Relaxed structures: In2AsSb

The amount of Se in In2AsSb was varied, by putting it in place of one As atom (site 1 of 2) in cells of 32 and 16 atoms. In each cell the atoms and the lattice relaxed.

In2AsSb (R3m), relaxed in PBE (Quantum ESPRESSO):
{"group": "R3m", "cell": {"a": 4.534, "c": 44.413}, "sites": [["As", "3a", 0, 0, 0.5604], ["As", "3a", 0, 0, 0.8149], ["In", "3a", 0, 0, 0.0002], ["In", "3a", 0, 0, 0.2454], ["In", "3a", 0, 0, 0.4999], ["In", "3a", 0, 0, 0.7547], ["Sb", "3a", 0, 0, 0.0644], ["Sb", "3a", 0, 0, 0.3101]]}

Se substituting for As (site 1 of 2) in In2AsSb (R3m), 12.5% Se, relaxed in PBE (Quantum ESPRESSO):
{"group": "R3m", "cell": {"a": 9.123, "c": 44.409}, "sites": [["As", "3a", 0, 0, 0.561], ["As", "9b", 0.0008, 0.5004, 0.561], ["As", "9b", 0.1677, 0.3355, 0.148], ["In", "3a", 0, 0, 0.2453], ["In", "3a", 0, 0, 0.5006], ["In", "3a", 0, 0, 0.7527], ["In", "3a", 0, 0, 0.9995], ["In", "9b", 0.0008, 0.5004, 0.2453], ["In", "9b", 0.0021, 0.501, 0.7543], ["In", "9b", 0.1668, 0.3337, 0.3333], ["In", "9b", 0.1729, 0.3459, 0.8341], ["Sb", "3a", 0, 0, 0.064], ["Sb", "3a", 0, 0, 0.3103], ["Sb", "9b", 0.0005, 0.5003, 0.3101], ["Sb", "9b", 0.0023, 0.5012, 0.0646], ["Se", "3a", 0, 0, 0.8149]]}

Se substituting for As (site 1 of 2) in In2AsSb (R3m), 25% Se, relaxed in PBE (Quantum ESPRESSO):
16
Lattice="-2.2911 -3.9683 0 2.2911 -3.9683 0 0 2.6455 29.6371" pbc="T T T"
Sb 0 -2.646 0.965
In 0 -2.646 3.836
As 0 -5.291 4.649
In 0 -5.291 7.334
Se 0 0 8.286
In 0 0 11.026
Sb 0 -2.646 12.003
In 0 -2.646 14.9
Sb 0 -5.291 15.894
In 0 -5.291 18.799
As 0 0 19.546
In 0 0 22.254
As 0 -2.646 23.019
In 0 -2.646 25.701
Sb 0 -5.291 26.72
In 0 -5.291 29.576
